Relaxed structures: SnSi3Ge4

One point defect at a time was put into SnSi3Ge4: Si-on-Ge antisite (site 2 of 4); Sn vacancy. The perfect cell has 32 atoms. Its lattice was held, and the atoms relaxed.

SnSi3Ge4 (Cm), relaxed in PBE (GPAW):
{"group": "Cm", "cell": {"a": 15.097, "b": 4.051, "c": 7.027, "beta": 117.53}, "sites": [["Ge", "2a", 0.0015, 0.5, 0.1647], ["Ge", "2a", 0.2499, 0, 0.568], ["Ge", "2a", 0.2602, 0.5, 0.1097], ["Ge", "2a", 0.4897, 0.5, 0.6587], ["Si", "2a", 0.1882, 0.5, 0.3516], ["Si", "2a", 0.4327, 0, 0.7661], ["Si", "2a", 0.4418, 0.5, 0.2751], ["Sn", "2a", 0.1861, 0, 0.8561]]}

A neutral Si-on-Ge antisite (site 2 of 4) in SnSi3Ge4 (Cm), 32-atom cell, relaxed in PBE (GPAW):
32
Lattice="0 -8.1025 0 3.251 4.0512 -6.2297 11.8463 4.0512 6.2371" pbc="T T T"
Ge 2.738 -2.024 -5.201
Ge 2.738 2.024 -5.201
Si 4.95 -2.026 -4.036
Si 4.95 2.026 -4.036
Ge 5.17 -4.051 -2.684
Ge 5.177 0 -2.688
Ge 8.505 -2.026 -2.124
Ge 8.505 2.026 -2.124
Si 7.294 0 -1.455
Si 7.292 4.051 -1.45
Sn 3.235 -4.051 -0.918
Sn 3.28 0 -0.891
Sn 10.831 2.025 -0.891
Sn 10.831 6.078 -0.891
Ge 3.565 -6.067 0.678
Ge 3.565 -2.036 0.678
Ge 11.12 0 0.696
Ge 11.124 4.051 0.689
Ge 7.041 -4.051 1.035
Ge 7.027 0 1.027
Si 5.77 -2.03 1.713
Si 5.77 2.03 1.713
Si 13.327 4.051 1.723
Si 13.316 0 1.754
Si 9.24 0 2.193
Si 9.256 4.051 2.201
Ge 9.483 -2.021 3.546
Ge 9.483 2.021 3.546
Si 12.793 0 4.103
Ge 12.805 4.051 4.111
Si 11.612 -1.997 4.77
Si 11.612 1.997 4.77

A neutral Sn vacancy in SnSi3Ge4 (Cm), 32-atom cell, relaxed in PBE (GPAW):
31
Lattice="0 -8.1025 0 3.251 4.0512 -6.2297 11.8463 4.0512 6.2371" pbc="T T T"
Ge 2.741 -2.019 -5.201
Ge 2.741 2.019 -5.201
Si 4.936 -1.975 -4.032
Si 4.936 1.975 -4.032
Ge 5.109 -4.051 -2.716
Ge 5.08 0 -2.598
Ge 8.473 -2.02 -2.173
Ge 8.473 2.02 -2.173
Ge 1.29 -4.051 -1.985
Si 7.266 0 -1.474
Si 7.257 4.051 -1.468
Sn 10.824 2.007 -0.911
Sn 10.824 6.095 -0.911
Sn 3.257 0 -0.696
Ge 3.47 -5.657 0.523
Ge 3.47 -2.445 0.523
Ge 11.144 0 0.742
Ge 11.129 4.051 0.686
Ge 7.044 -4.051 1.044
Ge 6.957 0 1.001
Si 5.676 -2.058 1.637
Si 5.676 2.058 1.637
Si 13.328 4.051 1.736
Si 13.378 0 1.786
Si 9.199 0 2.187
Si 9.269 4.051 2.22
Ge 9.542 -2.001 3.564
Ge 9.542 2.001 3.564
Ge 12.839 4.051 4.148
Si 11.704 -1.975 4.795
Si 11.704 1.975 4.795
